Relaxed structures: TiGe2

Films of TiGe2 with (100) faces were cut to different thicknesses. Each has the bulk's composition, and bare surfaces. The in-plane lattice was held at the bulk's, and all atoms relaxed.

The (100) surface of TiGe2 (Fddd), 3.8 Å film, relaxed in PBE (VASP):
9
Lattice="6.1845 0.0022 0 -0.1226 6.1833 0 0 0 15.5332" pbc="T T F"
Ge 4.819 1.977 6.544
Ge 1.243 4.208 6.544
Ti 3.092 0.001 6.794
Ti 0 0 7.767
Ge 1.835 1.872 7.767
Ge 4.227 4.313 7.767
Ti -0.061 3.092 8.739
Ge 4.182 1.328 8.989
Ge 1.88 4.858 8.989

The (100) surface of TiGe2 (Fddd), 5.1 Å film, relaxed in PBE (VASP):
12
Lattice="6.1845 0.0022 0 -0.1226 6.1833 0 0 0 16.7998" pbc="T T F"
Ge 1.52 1.905 6.87
Ge 4.611 1.909 6.884
Ge 1.451 4.276 6.884
Ge 4.542 4.28 6.87
Ti 0 0 7.768
Ti 3.092 0.001 7.77
Ti -0.061 3.092 9.032
Ti 3.031 3.093 9.03
Ge 1.512 1.185 9.916
Ge 4.603 1.189 9.93
Ge 1.459 4.997 9.93
Ge 4.55 5.001 9.916

The (100) surface of TiGe2 (Fddd), 6.3 Å film, relaxed in PBE (VASP):
15
Lattice="6.1845 0.0022 0 -0.1226 6.1833 0 0 0 18.0664" pbc="T T F"
Ge 5.24 2.051 6.45
Ge 0.822 4.134 6.45
Ti 3.092 0.001 6.703
Ge 1.844 2.018 7.589
Ge 4.218 4.168 7.589
Ti 0 0 7.921
Ge 4.131 1.061 9.033
Ti -0.061 3.092 9.033
Ge 1.931 5.125 9.033
Ti 3.031 3.093 10.145
Ge 1.051 1.209 10.478
Ge 5.011 4.977 10.478
Ti 3.092 0.001 11.364
Ge 5.099 2.19 11.616
Ge 0.963 3.995 11.616
